Computed properties of Ti2NbWC3 (Cm)

Ti2NbWC3 was modelled from Ti2Nb2C3 (C2/m) by making a 1 + 1 superlattice of Nb and Ta (100) planes (on the ordered crystal's own axes), then replacing Ta by W.

Method
Structure relaxed by PBEsol in the program VASP. Relaxed separately: the machine-learned potential PET-OMat-S.

Computing times, on virtual CPUs of a shared Intel Xeon server
Method | k-points | One run
PBEsol (VASP) | 11×11×7 | not given
TM (VASP) | 11×11×7 | not given
r2SCAN (Quantum ESPRESSO) | 11×11×7 | 8.5 min on 16 CPUs
RPA@r2SCAN (VASP) | n/a | not given
PET-OMat-S | n/a | under 1 s on 1 CPU
PBEsol+DMFT (w2dynamics) | 12×12×6 | not given
One run is the wall time to compute the 7-atom cell from scratch, at fixed geometry with those k-points, plus any analysis of its bands, orbitals and charges, which differs between methods. The RPA's time for a cell covers about twenty starts of its program, on the primitive cell and several k-meshes, which count as one run. DMFT's k-points and times are for primitive cells, which can have fewer atoms, and one run covers its bands and all the iterations of its loop.

The formation energy's elemental references include diamond-cubic C. The density of states is a broadened average over interpolated bands, and can be 20% or more from the value at the Fermi level itself.

Properties
Method | Formation energy (eV/atom) | Volume per atom (Å³) | Bulk modulus (GPa) | Density of states at E_F (states/eV per atom)
PBEsol | −0.699 | 11.40 | n/a | 0.38
PET-OMat-S | −0.639 | 11.77 | 228 | n/a

It has no band gap in PBEsol, and the states at the Fermi level are mainly Ti d, W d and Nb d. Dynamical mean-field theory (PBEsol+DMFT in w2dynamics; U = 3 eV and J = 0.48 eV on Nb d; U = 3.7 eV and J = 0.57 eV on Ti d) describes the paramagnet at 600 K. Such results depend on U and J. The paramagnet is a Fermi liquid. It has a mass enhancement of 1.1 and no large unscreened d moment.

Stability
At 0 K, PET-OMat-S finds no imaginary vibration in a supercell of 56 atoms. The RPA's numerical error is about 5 meV per atom in a crystal with a clear gap and 15 in one without, or at times three times that, so it doesn't resolve smaller differences. In RPA@r2SCAN (VASP), at the PBEsol geometry and so with some strain energy, this crystal's formation energy from the elements is −0.662 eV/atom.

Structure
The crystal is monoclinic, Cm (No. 8), with a = 10.035 Å, b = 3.059 Å, c = 5.286 Å, β = 100.4°. Its sites are C 2a (0.9984, 0, 0.994), 2a (0.7512, 0, 0.248), 2a (0.2523, 0, 0.755); Ti 2a (0.6270, 0, 0.883), 2a (0.3745, 0, 0.117); W 2a (0.8682, 0, 0.634); Nb 2a (0.1285, 0, 0.368).